Co2V2O7 (C2/m)

The starting structure is a calculated one from the Open Quantum Materials Database.

Structure relaxed by HSE06 in a DFT program. Also run on that structure: r2SCAN+rVV10. Relaxed separately: r2SCAN and the machine-learned potential MACE-MPA-0.

Computing times, on virtual CPUs of a shared AMD EPYC server
Method | k-points | One run
HSE06 | 7×7×7 | 2.5 min on 12 CPUs
r2SCAN | 7×7×7 | 2.1 min on 4 CPUs
r2SCAN+rVV10 | 7×7×7 | 87 s on 2 CPUs
HSEsol | 3×3×3 | 2.6 min on 1 CPU
MACE-MPA-0 | n/a | under 1 s on 1 CPU
PBEsol+DMFT (w2dynamics) | 8×8×8 | not given
One run is the wall time to compute the 11-atom cell from scratch, at fixed geometry with those k-points, plus any analysis of its bands, orbitals and charges, which differs between methods. Semilocal runs correct the energies, forces and stresses of HSEsol for a coarse k-mesh, and a single run's time leaves them out. DMFT's k-points and times are for primitive cells, which can have fewer atoms, and one run covers its bands and all the iterations of its loop.

Bulk Co2V2O7 was computed with parallel spins. At its relaxed geometry under PBEsol, the lower of two antiparallel starts ends within 15 meV per magnetic atom, so the true order is left open.

The crystal is monoclinic (C2/m). Its primitive cell in POSCAR format:
Co2V2O7
1.0
3.2351 -4.2632 -0.0466
3.2351 4.2632 -0.0466
-1.0368 0 4.8248
O V Co
7 2 2
Direct
0 0 0.5
0.4142 0.4142 0.7242
0.5858 0.5858 0.2758
0.0668 0.3977 0.2135
0.9332 0.6023 0.7865
0.6023 0.9332 0.7865
0.3977 0.0668 0.2135
0.2408 0.2408 0.4021
0.7592 0.7592 0.5979
0.6858 0.3142 0
0.3142 0.6858 0

Band gap (eV): HSE06 gives 2.73, r2SCAN gives 0.68, r2SCAN+rVV10 gives 0.93
Formation energy (eV/atom): HSE06 gives −2.129, r2SCAN gives −2.044
Spin moment per atom (μB): HSE06 gives 0.55, r2SCAN gives 0.55, r2SCAN+rVV10 gives 0.55
Volume per atom (Å³): HSE06 gives 12.06, r2SCAN gives 11.79, MACE-MPA-0 gives 12.75
Highest phonon at Γ (cm⁻¹): MACE-MPA-0 gives 853

Dynamical mean-field theory (PBEsol+DMFT in w2dynamics; U = 8.1 eV and J = 0.88 eV on Co d; U = 5.8 eV and J = 0.64 eV on V d; a static U of 8 eV on O p) describes the paramagnet at 600 K. Such results depend on U and J, and a gap is typically 0.6 eV off. The paramagnet is an insulator, whose states are 81% V and Co d just below the gap and 83% just above. It has a gap of about 1.9 eV and unscreened d moments of up to 2.9 μB.

At 0 K, PBEsol in a DFT program finds almost no stiffness against one strain.